Relaxed structures: PdSeO3

One point defect at a time was put into a sheet of PdSeO3: Se vacancy; Pd-on-Se antisite; Pd vacancy. The perfect cell has 40 atoms. Its lattice was held, and the atoms relaxed.

A sheet of PdSeO3, relaxed in r2SCAN+rVV10:
40
Lattice="-0.3909 -9.5409 0 9.507 0.8937 0 0 0 17.4131" pbc="T T F"
Se -0.166 -4.799 6.495
Se 4.588 -4.352 6.495
Se 0.03 -0.028 6.495
Se 4.783 0.419 6.495
O -0.092 -7.952 6.868
O 4.661 -7.505 6.868
O 2.987 -4.706 6.868
O 7.74 -4.259 6.868
O 0.103 -3.181 6.868
O 4.857 -2.734 6.868
O 3.182 0.065 6.868
O 7.936 0.511 6.868
O 0.652 -5.575 7.88
O 5.406 -5.128 7.88
O 0.848 -0.804 7.88
O 5.601 -0.357 7.88
Pd -0.293 -7.156 8.707
Pd 4.46 -6.709 8.707
Pd 2.181 -4.547 8.707
Pd 6.935 -4.1 8.707
Pd -0.098 -2.385 8.707
Pd 4.656 -1.938 8.707
Pd 2.377 0.223 8.707
Pd 7.13 0.67 8.707
O 3.515 -8.29 9.533
O 8.268 -7.843 9.533
O 3.71 -3.519 9.533
O 8.464 -3.072 9.533
O 1.18 -9.159 10.545
O 5.934 -8.712 10.545
O 4.259 -5.913 10.545
O 9.013 -5.466 10.545
O 1.376 -4.388 10.545
O 6.129 -3.941 10.545
O 4.455 -1.142 10.545
O 9.208 -0.695 10.545
Se 4.333 -9.066 10.918
Se 9.086 -8.619 10.918
Se 4.528 -4.296 10.918
Se 9.282 -3.849 10.918

A neutral Se vacancy in a sheet of PdSeO3, 40-atom cell, spin-polarized, relaxed in r2SCAN:
39
Lattice="-0.1441 -9.7147 0 9.6936 0.6563 0 0 0 17.4131" pbc="T T F"
Se 4.816 -4.569 6.395
Se 9.524 -9.034 6.587
Se 0.07 -4.769 6.555
Se 4.766 0.181 6.555
O 4.801 -7.89 6.832
O 8.133 -4.378 6.832
O 0.095 -8.063 6.922
O 3.258 -4.95 6.887
O 5.115 -2.993 6.887
O 8.057 0.331 6.922
O 0.362 -3.172 6.993
O 3.186 -0.194 6.993
O 5.817 -5.517 7.546
O 0.818 -5.603 7.948
O 5.638 -0.522 7.948
O 0.76 -0.721 8.01
Pd 4.946 -6.976 8.628
Pd 7.227 -4.571 8.628
Pd 7.055 -9.202 8.737
Pd 9.561 -6.56 8.737
Pd 2.442 -4.59 8.711
Pd 4.712 -2.197 8.711
Pd 2.222 -9.474 8.782
Pd 9.578 -1.719 8.782
O 3.868 -3.669 9.502
O 3.837 -8.466 9.594
O 8.582 -8.141 9.563
O 8.656 -3.385 9.594
O 5.373 -6 10.288
O 6.275 -5.049 10.288
O 1.493 -4.318 10.499
O 4.39 -1.264 10.499
O 1.331 -9.211 10.566
O 6.233 -9.09 10.566
O 9.406 -5.745 10.566
O 9.268 -0.843 10.566
Se 9.424 -8.939 10.931
Se -0.068 -4.765 10.914
Se 4.755 0.319 10.914

A neutral Se vacancy in a sheet of PdSeO3, 40-atom cell, spin-polarized, relaxed in PBEsol:
39
Lattice="-0.15 -9.6946 0 9.6731 0.6612 0 0 0 17.4131" pbc="T T F"
Se 4.792 -4.546 6.405
Se 9.492 -9.004 6.61
Se 0.08 -4.755 6.568
Se 4.752 0.171 6.568
O 4.809 -7.871 6.825
O 8.114 -4.387 6.825
O 0.094 -8.027 6.94
O 3.225 -4.937 6.899
O 5.1 -2.96 6.899
O 8.021 0.329 6.94
O 0.355 -3.144 7.01
O 3.158 -0.189 7.01
O 5.831 -5.531 7.531
O 0.828 -5.601 7.98
O 0.769 -0.729 8.041
O 5.637 -0.532 7.98
Pd 4.948 -6.967 8.611
Pd 7.218 -4.574 8.611
Pd 7.028 -9.173 8.742
Pd 9.531 -6.535 8.742
Pd 2.431 -4.574 8.716
Pd 4.696 -2.187 8.716
Pd 2.21 -9.445 8.786
Pd 9.549 -1.708 8.786
O 8.535 -8.096 9.548
O 3.866 -3.667 9.487
O 3.81 -8.427 9.571
O 8.616 -3.361 9.571
O 5.367 -6 10.25
O 6.275 -5.043 10.25
O 1.504 -4.298 10.497
O 4.371 -1.275 10.497
O 1.335 -9.176 10.559
O 6.225 -9.056 10.563
O 9.372 -5.738 10.563
O 9.234 -0.85 10.559
Se 9.398 -8.915 10.92
Se -0.071 -4.75 10.901
Se 4.74 0.321 10.901

A neutral Se vacancy in a sheet of PdSeO3, 40-atom cell, spin-polarized, relaxed in r2SCAN+rVV10:
39
Lattice="-0.3909 -9.5409 0 9.507 0.8937 0 0 0 17.4131" pbc="T T F"
Se 4.59 -4.354 6.367
Se -0.071 -4.707 6.539
Se 4.697 0.319 6.539
Se 9.113 -8.644 6.564
O 4.463 -7.58 6.834
O 7.805 -4.057 6.834
O -0.137 -7.908 6.898
O 3.028 -4.727 6.852
O 4.88 -2.774 6.852
O 7.89 0.554 6.898
O 0.226 -3.104 6.954
O 3.112 -0.062 6.954
O 5.563 -5.277 7.557
O 0.675 -5.511 7.949
O 5.539 -0.383 7.949
O 0.767 -0.728 8.002
Pd 4.643 -6.698 8.641
Pd 6.933 -4.283 8.641
Pd 6.687 -8.862 8.737
Pd 9.202 -6.21 8.737
Pd 2.263 -4.44 8.709
Pd 4.554 -2.025 8.709
Pd 1.944 -9.249 8.778
Pd 9.338 -1.453 8.778
O 3.658 -3.469 9.493
O 3.516 -8.181 9.598
O 8.182 -7.762 9.564
O 8.355 -3.08 9.598
O 5.113 -5.755 10.307
O 6.016 -4.803 10.307
O 1.364 -4.256 10.533
O 4.322 -1.138 10.533
O 1.1 -9.06 10.591
O 5.904 -8.788 10.583
O 9.087 -5.432 10.583
O 9.106 -0.621 10.591
Se 4.282 -9.09 10.936
Se 9.303 -3.796 10.936
Se 9.004 -8.541 10.953

A neutral Pd-on-Se antisite in a sheet of PdSeO3, 40-atom cell, relaxed in r2SCAN:
40
Lattice="-0.1441 -9.7147 0 9.6936 0.6563 0 0 0 17.4131" pbc="T T F"
Se -0.055 -4.925 6.516
Se 0.035 -0.034 6.505
Se 4.915 0.315 6.516
Se 4.764 -4.519 6.553
O 0.175 -8.139 6.897
O 5.021 -7.785 6.908
O 3.153 -4.847 6.9
O 8.039 -4.603 6.908
O 0.232 -3.305 6.875
O 5.007 -2.892 6.9
O 3.312 -0.057 6.875
O 8.137 0.255 6.897
O 0.803 -5.71 7.879
O 0.889 -0.843 7.851
O 5.744 -0.501 7.879
O 5.559 -5.273 7.956
Pd -0.088 -7.311 8.717
Pd 2.287 -4.577 8.708
Pd 0.001 -2.452 8.691
Pd 4.692 -2.042 8.708
Pd 2.449 0.128 8.691
Pd 7.296 0.474 8.717
Pd 4.726 -6.99 8.753
Pd 7.23 -4.351 8.753
O 3.873 -8.641 9.525
O 8.723 -8.274 9.537
O 8.834 -3.412 9.525
O 3.5 -3.32 9.546
O 1.465 -9.366 10.507
O 6.306 -9.006 10.53
O 4.484 -6.284 10.509
O 9.326 -5.823 10.53
O 6.512 -4.147 10.509
O 9.43 -0.968 10.507
O 1.5 -4.503 10.583
Pd 4.72 -4.477 10.557
O 4.576 -1.26 10.583
Se 4.711 -9.36 10.93
Se 9.596 -4.211 10.93
Se 0.015 -0.014 10.896

A neutral Pd-on-Se antisite in a sheet of PdSeO3, 40-atom cell, relaxed in PBEsol:
40
Lattice="-0.15 -9.6946 0 9.6731 0.6612 0 0 0 17.4131" pbc="T T F"
Se 0.055 -4.928 6.53
Se 0.006 -0.006 6.537
Se 4.924 0.205 6.53
Se 4.703 -4.461 6.579
O 5.034 -7.847 6.826
O 8.102 -4.613 6.826
O 0.166 -8.087 6.944
O 0.311 -3.289 6.884
O 3.3 -0.137 6.884
O 8.085 0.261 6.944
O 3.115 -4.823 7.034
O 4.981 -2.856 7.034
O 5.686 -5.393 7.767
O 0.9 -0.854 7.859
O 0.846 -5.707 7.966
O 5.744 -0.544 7.966
Pd 4.769 -7.018 8.645
Pd 7.26 -4.392 8.645
Pd 0.006 -2.448 8.675
Pd 2.445 0.123 8.675
Pd -0.108 -7.276 8.753
Pd 2.248 -4.516 8.829
Pd 4.629 -2.007 8.829
Pd 7.261 0.492 8.753
O 3.839 -8.586 9.468
O 8.658 -8.212 9.543
O 8.776 -3.38 9.468
O 3.389 -3.215 9.686
Pd 4.726 -4.483 10.288
O 4.57 -6.299 10.386
O 6.532 -4.232 10.386
O 1.464 -9.322 10.473
O 6.282 -8.941 10.549
O 9.26 -5.801 10.549
O 9.386 -0.97 10.473
O 1.42 -4.425 10.665
O 4.494 -1.185 10.665
Se 4.66 -9.245 10.935
Se 9.478 -4.165 10.935
Se 0.018 -0.017 10.879

A neutral Pd-on-Se antisite in a sheet of PdSeO3, 40-atom cell, relaxed in r2SCAN+rVV10:
40
Lattice="-0.3909 -9.5409 0 9.507 0.8937 0 0 0 17.4131" pbc="T T F"
Se -0.188 -4.83 6.5
Se 4.586 -4.35 6.525
Se 0.034 -0.032 6.482
Se 4.814 0.443 6.5
O 2.964 -4.665 6.838
O 4.815 -2.714 6.838
O -0.087 -7.959 6.864
O 4.671 -7.487 6.908
O 7.723 -4.27 6.908
O 0.093 -3.21 6.864
O 3.21 0.077 6.864
O 7.943 0.507 6.864
O 0.674 -5.613 7.863
O 0.859 -0.815 7.857
O 5.641 -0.377 7.863
O 5.321 -5.048 7.988
Pd -0.272 -7.176 8.711
Pd 2.142 -4.451 8.672
Pd -0.075 -2.395 8.703
Pd 4.558 -1.904 8.672
Pd 2.387 0.201 8.703
Pd 7.151 0.65 8.711
Pd 4.439 -6.738 8.78
Pd 6.963 -4.078 8.78
O 3.541 -8.37 9.545
O 8.286 -7.86 9.541
O 3.311 -3.141 9.482
O 8.545 -3.095 9.545
O 1.199 -9.182 10.542
O 9.232 -0.713 10.542
O 5.961 -8.748 10.556
O 4.253 -6.061 10.554
O 9.051 -5.491 10.556
O 1.414 -4.421 10.575
Pd 4.484 -4.253 10.616
O 6.277 -3.927 10.554
O 4.489 -1.179 10.575
Se 9.107 -8.639 10.923
Se -0.182 -4.772 10.949
Se 4.756 0.433 10.949

A neutral Pd vacancy in a sheet of PdSeO3, 40-atom cell, spin-polarized, relaxed in r2SCAN:
39
Lattice="-0.1441 -9.7147 0 9.6936 0.6563 0 0 0 17.4131" pbc="T T F"
Se 9.599 -4.311 6.365
Se 4.734 -4.556 6.488
O 0.291 -3.413 6.534
Se 4.931 0.275 6.556
Se 0.15 -0.149 6.678
O 0.182 -8.179 6.926
O 5.073 -7.822 6.924
O 3.157 -4.989 6.859
O 7.987 -4.605 6.857
O 4.963 -2.931 6.879
O 3.333 -0.073 6.94
O 8.209 0.173 6.999
O 0.729 -5.688 7.921
O 5.574 -5.329 7.862
O 5.771 -0.506 7.935
O 0.912 -0.833 8.056
Pd 7.154 -4.345 8.649
Pd -0.108 -7.286 8.707
Pd 4.739 -6.958 8.707
Pd 2.27 -4.692 8.656
Pd 4.811 -2.101 8.707
Pd 2.467 0.144 8.764
Pd 7.351 0.491 8.757
O 8.709 -3.368 9.357
O 8.749 -8.228 9.492
O 3.851 -3.695 9.478
O 3.904 -8.586 9.551
O 1.413 -4.374 10.414
O 4.405 -6.094 10.489
O 9.296 -5.737 10.488
O 6.289 -4.128 10.473
O 4.658 -1.27 10.534
O 1.491 -9.311 10.557
O 6.32 -8.926 10.554
Se 9.471 -4.052 10.735
Se 4.744 -9.36 10.925
Se 4.691 -4.476 10.857
O 9.33 -0.788 10.879
Se -0.121 -9.605 11.048

A neutral Pd vacancy in a sheet of PdSeO3, 40-atom cell, spin-polarized, relaxed in PBEsol (doubtful):
39
Lattice="-0.15 -9.6946 0 9.6731 0.6612 0 0 0 17.4131" pbc="T T F"
Se 9.57 -4.31 6.366
Se 4.726 -4.538 6.501
O 0.283 -3.403 6.488
Se 4.913 0.287 6.569
Se 0.139 -0.13 6.689
O 0.156 -8.126 6.918
O 5.06 -7.779 6.928
O 3.14 -4.985 6.866
O 7.949 -4.61 6.865
O 4.971 -2.904 6.891
O 3.303 -0.067 6.948
O 8.171 0.168 7.011
O 5.566 -5.323 7.9
O 0.733 -5.672 7.958
O 5.764 -0.504 7.963
O 0.913 -0.81 8.083
Pd -0.112 -7.271 8.707
Pd 4.724 -6.94 8.707
Pd 2.278 -4.695 8.658
Pd 7.138 -4.353 8.653
Pd 4.799 -2.093 8.707
Pd 7.171 -9.186 8.755
Pd 2.46 0.167 8.76
O 8.685 -3.376 9.33
O 3.834 -3.682 9.45
O 3.882 -8.558 9.514
O 8.716 -8.208 9.455
O 1.427 -4.355 10.402
O 1.499 -9.271 10.548
O 6.309 -8.896 10.547
O 4.388 -6.102 10.485
O 9.293 -5.754 10.495
O 6.295 -4.119 10.465
O 4.627 -1.282 10.522
Se 9.46 -4.056 10.724
Se 4.685 -4.473 10.844
Se 4.723 -9.342 10.912
O 9.315 -0.783 10.925
Se -0.122 -9.571 11.047

A neutral Pd vacancy in a sheet of PdSeO3, 40-atom cell, spin-polarized, relaxed in r2SCAN+rVV10 (doubtful):
39
Lattice="-0.3909 -9.5409 0 9.507 0.8937 0 0 0 17.4131" pbc="T T F"
Se 0.123 -4.922 6.384
Se 4.158 -9.099 6.542
Se 4.863 -4.4 6.482
O 0.554 -3.401 6.729
Se 9.367 0.792 6.672
O 4.45 -7.468 6.85
O 3.259 -4.792 6.781
O 7.986 -4.305 6.82
O 9.152 -7.063 6.863
O 2.949 0.134 6.937
O 5.119 -2.8 6.952
O 7.726 0.509 7.016
O 0.936 -5.811 7.806
O 5.638 -5.285 7.843
O 5.379 -0.238 7.964
O 0.604 -0.716 8.085
Pd 2.395 -4.683 8.612
Pd 7.205 -4.238 8.64
Pd -0.293 -7.156 8.707
Pd 4.46 -6.709 8.707
Pd 4.656 -1.938 8.707
Pd 1.716 -9.179 8.773
Pd 6.525 -8.734 8.801
O 8.707 -3.161 9.328
O 3.932 -3.638 9.449
O 3.283 -8.132 9.57
O 7.985 -7.606 9.608
O 1.586 -4.385 10.397
O -0.231 -6.355 10.55
O 6.362 -4.01 10.477
O 4.193 -1.077 10.461
O 0.935 -9.113 10.593
O 5.662 -8.626 10.632
O 4.471 -5.949 10.563
Se -0.055 -4.668 10.741
O 8.758 -0.476 10.684
Se 4.058 -9.017 10.931
Se 4.762 -4.319 10.871
Se 8.798 -8.495 11.029
